Relaxed structures: CrCuAl2

In CrCuAl2, one Cr atom in 8 was replaced by Ti or Mn. All runs used one cell of 32 atoms, in which the atoms and the lattice relaxed.

Ti substituting for Cr in CrCuAl2 (P4/mmm), 1 in 8, spin-polarized, relaxed in r2SCAN:
{"group": "I4/mmm", "cell": {"a": 7.839, "c": 14.253}, "sites": [["Al", "16n", 0, 0.2494, 0.375], ["Al", "16n", 0, 0.2528, 0.1274], ["Cr", "2b", 0, 0, 0.5], ["Cr", "4c", 0, 0.5, 0], ["Cr", "4d", 0, 0.5, 0.25], ["Cr", "4e", 0, 0, 0.2486], ["Cu", "8f", 0.25, 0.25, 0.25], ["Cu", "8h", 0.2489, 0.2489, 0.5], ["Ti", "2a", 0, 0, 0]]}

Ti substituting for Cr in CrCuAl2 (P4/mmm), 1 in 8, spin-polarized, relaxed in PBEsol:
{"group": "I4/mmm", "cell": {"a": 7.839, "c": 13.537}, "sites": [["Al", "16n", 0, 0.2513, 0.3759], ["Al", "16n", 0, 0.2544, 0.129], ["Cr", "2b", 0, 0, 0.5], ["Cr", "4c", 0, 0.5, 0], ["Cr", "4d", 0, 0.5, 0.25], ["Cr", "4e", 0, 0, 0.2523], ["Cu", "8f", 0.25, 0.25, 0.25], ["Cu", "8h", 0.2493, 0.2493, 0], ["Ti", "2a", 0, 0, 0]]}

Ti substituting for Cr in CrCuAl2 (P4/mmm), 1 in 8, spin-polarized, relaxed in r2SCAN+rVV10:
{"group": "I4/mmm", "cell": {"a": 7.788, "c": 14.286}, "sites": [["Al", "16n", 0, 0.2493, 0.375], ["Al", "16n", 0, 0.2531, 0.1273], ["Cr", "2b", 0, 0, 0.5], ["Cr", "4c", 0, 0.5, 0], ["Cr", "4d", 0, 0.5, 0.25], ["Cr", "4e", 0, 0, 0.2484], ["Cu", "8f", 0.25, 0.25, 0.25], ["Cu", "8h", 0.2488, 0.2488, 0.5], ["Ti", "2a", 0, 0, 0]]}

Mn substituting for Cr in CrCuAl2 (P4/mmm), 1 in 8, spin-polarized, relaxed in r2SCAN:
{"group": "I4/mmm", "cell": {"a": 8.139, "c": 13.007}, "sites": [["Al", "16n", 0, 0.2485, 0.1253], ["Al", "16n", 0, 0.2508, 0.3757], ["Cr", "2b", 0, 0, 0.5], ["Cr", "4c", 0, 0.5, 0], ["Cr", "4d", 0, 0.5, 0.25], ["Cr", "4e", 0, 0, 0.2535], ["Cu", "8f", 0.25, 0.25, 0.25], ["Cu", "8h", 0.2497, 0.2497, 0.5], ["Mn", "2a", 0, 0, 0]]}

Mn substituting for Cr in CrCuAl2 (P4/mmm), 1 in 8, spin-polarized, relaxed in PBEsol:
{"group": "I4/mmm", "cell": {"a": 7.826, "c": 13.38}, "sites": [["Al", "16n", 0, 0.2489, 0.1251], ["Al", "16n", 0, 0.2505, 0.3752], ["Cr", "2b", 0, 0, 0.5], ["Cr", "4c", 0, 0.5, 0], ["Cr", "4d", 0, 0.5, 0.25], ["Cr", "4e", 0, 0, 0.2518], ["Cu", "8f", 0.25, 0.25, 0.25], ["Cu", "8h", 0.2496, 0.2496, 0], ["Mn", "2a", 0, 0, 0]]}

Mn substituting for Cr in CrCuAl2 (P4/mmm), 1 in 8, spin-polarized, relaxed in r2SCAN+rVV10:
{"group": "I4/mmm", "cell": {"a": 8.125, "c": 12.929}, "sites": [["Al", "16n", 0, 0.2485, 0.1253], ["Al", "16n", 0, 0.2509, 0.3757], ["Cr", "2b", 0, 0, 0.5], ["Cr", "4c", 0, 0.5, 0], ["Cr", "4d", 0, 0.5, 0.25], ["Cr", "4e", 0, 0, 0.2536], ["Cu", "8f", 0.25, 0.25, 0.25], ["Cu", "8h", 0.2497, 0.2497, 0.5], ["Mn", "2a", 0, 0, 0]]}
